Computed properties of MgCu2Zn4 (R-3m)

The starting structure is a calculated one from the Alexandria database (agm003258091).

Method
The geometry is from r2SCAN (our DFT code, 500 eV cutoff) under symmetry constraints. Values from PBEsol (our DFT code) and the machine-learned potential SevenNet-0 follow a separate relaxation.

Computing times, on virtual CPUs of a shared AMD EPYC server
Method | k-points | One run
r2SCAN (our DFT code) | 10×10×10 | 61 s on 1 CPU
r2SCAN (GPAW) | 10×10×10 | not given
PBEsol (our DFT code) | 10×10×10 | 34 s on 1 CPU
mBEEF (VASP) | 10×10×10 | not given
r2SCAN+D3(BJ)-ATM (our DFT code) | 10×10×10 | 51 s on 1 CPU
HSE06 (our DFT code) | 10×10×10 | 66 s on 12 CPUs
SevenNet-0 | n/a | under 1 s on 1 CPU
One run is the wall time to compute the 7-atom cell from scratch, at fixed geometry with those k-points, plus any analysis of its bands, orbitals and charges, which differs between methods.

The density of states is a broadened average over interpolated bands, and can be 20% or more from the value at the Fermi level itself.

Structure
The crystal is trigonal (R-3m). Its primitive cell in JSON:
{"lattice_angstrom": [[-4.2459, 0.0, 0.0], [2.123, -3.6771, 0.0], [2.123, 1.2257, 6.2011]], "species": ["Mg", "Cu", "Cu", "Zn", "Zn", "Zn", "Zn"], "fractional": [[0.0, 0.0, 0.0], [0.5521, 0.276, 0.8281], [0.4479, 0.724, 0.1719], [0.2862, 0.1431, 0.4294], [0.7138, 0.8569, 0.5706], [0.8363, 0.4182, 0.2545], [0.1637, 0.5818, 0.7455]]}

Properties
Property | Method and value
Formation energy (eV/atom) | r2SCAN gives −0.065, PBEsol gives −0.061, SevenNet-0 gives −0.090
Volume per atom (Å³) | r2SCAN gives 13.83, PBEsol gives 13.68, SevenNet-0 gives 14.53
Bulk modulus (GPa) | PBEsol gives 82
Density of states at E_F (states/eV per atom) | r2SCAN gives 0.18, PBEsol gives 0.19
Shear modulus (GPa) | PBEsol gives 25
Debye temperature from elasticity (K) | PBEsol gives 264

It has no band gap in r2SCAN. It has none in HSE06 either.

Stability
At 0 K, PBEsol finds no imaginary vibration at the zone centre, though SevenNet-0 finds almost no stiffness against one strain.